SrAu2Ga (P63/mmc)

The starting structure is a calculated one from the Alexandria database (agm002275960).

How was it computed?
The geometry is from r2SCAN (our DFT code, 500 eV cutoff) under symmetry constraints. Values from PBEsol (our DFT code) and the machine-learned potential PET-OMAD-S follow a separate relaxation.

Computing times, on virtual CPUs of a shared AMD EPYC server
Method | k-points | One run
r2SCAN (our DFT code) | 9×9×4 | 65 s on 1 CPU
r2SCAN (VASP) | 9×9×4 | not given
PBEsol (our DFT code) | 9×9×4 | 40 s on 1 CPU
MS-PBEl (VASP) | 9×9×4 | not given
r2SCAN+SOC (our DFT code) | 9×9×4 | 74 s on 2 CPUs
HSE06 (our DFT code) | 9×9×4 | 73 s on 8 CPUs
PET-OMAD-S | n/a | under 1 s on 1 CPU
One run is the wall time to compute the 8-atom cell from scratch, at fixed geometry with those k-points, plus any analysis of its bands, orbitals and charges, which differs between methods.

The density of states is a broadened average over interpolated bands, and can be 20% or more from the value at the Fermi level itself.

Where are the atoms?
The crystal is hexagonal (P63/mmc). Its primitive cell in POSCAR format:
SrAu2Ga
1.0
4.506 0 0
-2.253 3.9023 0
0 0 10.7157
Ga Sr Au
2 2 4
Direct
0 0 0
0 0 0.5
0.3333 0.6667 0.25
0.6667 0.3333 0.75
0.3333 0.6667 0.5599
0.6667 0.3333 0.4401
0.6667 0.3333 0.0599
0.3333 0.6667 0.9401

What is known of its stability?
At 0 K, PBEsol finds no imaginary vibration at the zone centre.

What does the calculation predict?
Property | r2SCAN | PBEsol | PET-OMAD-S
Formation energy (eV/atom) | −0.616 | −0.567 | −0.562
Volume per atom (Å³) | 23.55 | 22.86 | 22.78
Bulk modulus (GPa) | n/a | 60 | 56
Density of states at E_F (states/eV per atom) | 0.44 | 0.47 | n/a
Shear modulus (GPa) | n/a | 26 | 22
Debye temperature from elasticity (K) | n/a | 189 | 175
Highest phonon at Γ (cm⁻¹) | n/a | 168 | 156

It has no band gap in r2SCAN. It has none in HSE06 either.